Relaxed structures: GaAlP2

Biaxial strain was applied to GaAlP2 in the (110) plane. Positive strain is tensile. Indices refer to the conventional cell of the ordered crystal (P-4m2). On the cubic axes of the simpler crystal in which Al and Ga aren't told apart, (110) is of the type {100}. The atoms and the rest of the lattice relaxed, so that the only stress is the imposed one.

GaAlP2 (P-4m2), relaxed in r2SCAN (VASP):
{"group": "P-4m2", "cell": {"a": 3.865, "c": 10.909}, "sites": [["Al", "2g", 0, 0.5, 0.3746], ["Ga", "2g", 0, 0.5, 0.8755], ["P", "1b", 0.5, 0.5, 0], ["P", "1c", 0.5, 0.5, 0.5], ["P", "2e", 0, 0, 0.2497]]}

GaAlP2 (P-4m2), relaxed in LDA (SIESTA):
{"group": "P-4m2", "cell": {"a": 3.844, "c": 10.847}, "sites": [["Al", "2g", 0, 0.5, 0.3745], ["Ga", "2g", 0, 0.5, 0.8755], ["P", "1b", 0.5, 0.5, 0], ["P", "1c", 0.5, 0.5, 0.5], ["P", "2e", 0, 0, 0.2496]]}

GaAlP2 (P-4m2), -0.8% biaxial strain in the (110) plane, relaxed in r2SCAN (VASP):
{"group": "C222", "cell": {"a": 5.421, "b": 5.506, "c": 10.82}, "sites": [["Al", "4k", 0.25, 0.25, 0.6254], ["Ga", "4k", 0.25, 0.25, 0.1245], ["P", "2b", 0, 0.5, 0], ["P", "2c", 0, 0.5, 0.5], ["P", "4i", 0, 0, 0.2497]]}

GaAlP2 (P-4m2), -0.8% biaxial strain in the (110) plane, relaxed in PBEsol (VASP):
{"group": "C222", "cell": {"a": 5.415, "b": 5.5, "c": 10.805}, "sites": [["Al", "4k", 0.25, 0.25, 0.6257], ["Ga", "4k", 0.25, 0.25, 0.1243], ["P", "2b", 0, 0.5, 0], ["P", "2c", 0, 0.5, 0.5], ["P", "4i", 0, 0, 0.249]]}

GaAlP2 (P-4m2), -0.8% biaxial strain in the (110) plane, relaxed in LDA (SIESTA):
{"group": "C222", "cell": {"a": 5.393, "b": 5.478, "c": 10.76}, "sites": [["Al", "4k", 0.25, 0.25, 0.6255], ["Ga", "4k", 0.25, 0.25, 0.1245], ["P", "2b", 0, 0.5, 0], ["P", "2c", 0, 0.5, 0.5], ["P", "4i", 0, 0, 0.2496]]}

GaAlP2 (P-4m2), -1.6% biaxial strain in the (110) plane, relaxed in r2SCAN (VASP):
{"group": "C222", "cell": {"a": 5.377, "b": 5.545, "c": 10.732}, "sites": [["Al", "4k", 0.25, 0.25, 0.6254], ["Ga", "4k", 0.25, 0.25, 0.1245], ["P", "2b", 0, 0.5, 0], ["P", "2c", 0, 0.5, 0.5], ["P", "4i", 0, 0, 0.2498]]}

GaAlP2 (P-4m2), -1.6% biaxial strain in the (110) plane, relaxed in PBEsol (VASP):
{"group": "C222", "cell": {"a": 5.371, "b": 5.541, "c": 10.718}, "sites": [["Al", "4k", 0.25, 0.25, 0.6256], ["Ga", "4k", 0.25, 0.25, 0.1243], ["P", "2b", 0, 0.5, 0], ["P", "2c", 0, 0.5, 0.5], ["P", "4i", 0, 0, 0.2491]]}

GaAlP2 (P-4m2), -1.6% biaxial strain in the (110) plane, relaxed in LDA (SIESTA):
{"group": "C222", "cell": {"a": 5.349, "b": 5.518, "c": 10.674}, "sites": [["Al", "4k", 0.25, 0.25, 0.6254], ["Ga", "4k", 0.25, 0.25, 0.1246], ["P", "2b", 0, 0.5, 0], ["P", "2c", 0, 0.5, 0.5], ["P", "4i", 0, 0, 0.2497]]}

GaAlP2 (P-4m2), -2.4% biaxial strain in the (110) plane, relaxed in r2SCAN (VASP):
{"group": "C222", "cell": {"a": 5.333, "b": 5.584, "c": 10.645}, "sites": [["Al", "4k", 0.25, 0.25, 0.6253], ["Ga", "4k", 0.25, 0.25, 0.1246], ["P", "2b", 0, 0.5, 0], ["P", "2c", 0, 0.5, 0.5], ["P", "4i", 0, 0, 0.2498]]}

GaAlP2 (P-4m2), -2.4% biaxial strain in the (110) plane, relaxed in PBEsol (VASP):
{"group": "C222", "cell": {"a": 5.327, "b": 5.582, "c": 10.631}, "sites": [["Al", "4k", 0.25, 0.25, 0.6256], ["Ga", "4k", 0.25, 0.25, 0.1243], ["P", "2b", 0, 0.5, 0], ["P", "2c", 0, 0.5, 0.5], ["P", "4i", 0, 0, 0.2491]]}

GaAlP2 (P-4m2), -2.4% biaxial strain in the (110) plane, relaxed in LDA (SIESTA):
{"group": "C222", "cell": {"a": 5.306, "b": 5.558, "c": 10.587}, "sites": [["Al", "4k", 0.25, 0.25, 0.6254], ["Ga", "4k", 0.25, 0.25, 0.1246], ["P", "2b", 0, 0.5, 0], ["P", "2c", 0, 0.5, 0.5], ["P", "4i", 0, 0, 0.2498]]}

GaAlP2 (P-4m2), -2.4% biaxial strain in the (110) plane, other dimensions held, relaxed in r2SCAN (VASP):
{"group": "C222", "cell": {"a": 5.333, "b": 5.464, "c": 10.645}, "sites": [["Al", "4k", 0.25, 0.25, 0.6254], ["Ga", "4k", 0.25, 0.25, 0.1245], ["P", "2b", 0, 0.5, 0], ["P", "2c", 0, 0.5, 0.5], ["P", "4i", 0, 0, 0.2497]]}

GaAlP2 (P-4m2), -2.4% biaxial strain in the (110) plane, other dimensions held, relaxed in PBEsol (VASP):
{"group": "C222", "cell": {"a": 5.327, "b": 5.458, "c": 10.631}, "sites": [["Al", "4k", 0.25, 0.25, 0.6257], ["Ga", "4k", 0.25, 0.25, 0.1242], ["P", "2b", 0, 0.5, 0], ["P", "2c", 0, 0.5, 0.5], ["P", "4i", 0, 0, 0.2489]]}

GaAlP2 (P-4m2), -2.4% biaxial strain in the (110) plane, other dimensions held, relaxed in LDA (SIESTA):
{"group": "C222", "cell": {"a": 5.306, "b": 5.436, "c": 10.587}, "sites": [["Al", "4k", 0.25, 0.25, 0.6255], ["Ga", "4k", 0.25, 0.25, 0.1245], ["P", "2b", 0, 0.5, 0], ["P", "2c", 0, 0.5, 0.5], ["P", "4i", 0, 0, 0.2496]]}
